Magnetic moments of RbCuFeF5 (Imma)

The starting structure is that of CsPdNiF5 (Imma), with Ni replaced by Fe, Pd replaced by Cu, and Cs replaced by Rb.

Method
VASP relaxed the atoms and the lattice in PBE+U, with PBE PAW potentials (F, Fe_pv, Cu, Rb_sv), a 520 eV cutoff, Gaussian smearing of 0.05 eV, U = 5.3 eV on Fe d and 5×5×5 k-points along the computed cell's own vectors. r2SCAN was run once at that geometry, with no U, from the same starting spins. The spins are collinear and spin–orbit coupling is left out, so no moment has an orbital part. An atom's moment is the part within a sphere round it, so the atoms' moments needn't add up to the cell's. In a test, such moments on V to Ni lay typically 0.2 to 0.4 μB from measured ordered moments. In a test, a search of spin orders like the one below ended with antiparallel spins for three in four known antiferromagnets, and with parallel ones for seven in eight ferromagnets.

Computing times, on virtual CPUs of a shared server
Method | k-points | Work | Runs | Total CPU time
PBE+U (VASP) | 5×5×5 | 1 cell of 16 atoms, relaxed | 5 | 38 h
r2SCAN (VASP) | 5×5×5 | 1 cell of 16 atoms, fixed geometry | 1 | 8.2 h
A total includes any relaxation, mostly from another method's geometry, and further runs for band edges, spin states, other properties or references, whose cells and meshes can differ.

The PBE+U formation energy is against the pure elements, each relaxed by the same method but with no U on Fe. It includes the fitted corrections of Wang et al. (2021) that the Materials Project uses: −0.462 eV for each F and −2.256 eV for each Fe. In a test on known compounds, such values lay typically 0.05 eV per atom from measured enthalpies, and over 0.18 in one case of ten. It doesn't show whether the crystal is stable against other compounds.

Results
Net spin moment of the 16-atom cell: PBE+U gives 10.00 μB, r2SCAN gives 9.99 μB
Formation energy: PBE+U gives −2.456 eV/atom
Volume: PBE+U gives 15.92 Å³ per atom

In PBE+U the state given has parallel spins, and a gap at the computed k-points. Its spins started with sizes of 5 μB on Fe and 1 μB on Cu. The crystal was first relaxed from a start with parallel spins, and two other patterns of signs were then tried at that geometry. The first state is the one given. The nearest other had antiparallel spins that cancel, and lay within 1 meV per atom of Cu or Fe of it, above or below. So small a difference leaves the true order open. The relaxation kept the symmetry of the atoms and their starting spins. Any distortions of under 0.02 Å were then averaged out.

Structure
The crystal is orthorhombic, Imma (No. 74), with a = 6.410 Å, b = 7.482 Å, c = 10.624 Å. These and the sites are of the conventional cell, and the computed one has 16 atoms.

Element | Site | Position | Spin moment in PBE+U (μB) | Spin moment in r2SCAN (μB)
F | 16j | 0.2417, 0.0691, 0.1216 | 0.08 | 0.08
F | 4e | 0, 3/4, 0.0810 | 0.06 | 0.10
Fe | 4a | 0, 0, 0 | 3.92 | 3.94
Cu | 4c | 1/4, 1/4, 1/4 | 0.60 | 0.54
Rb | 4e | 0, 1/4, 0.6066 | 0.00 | 0.00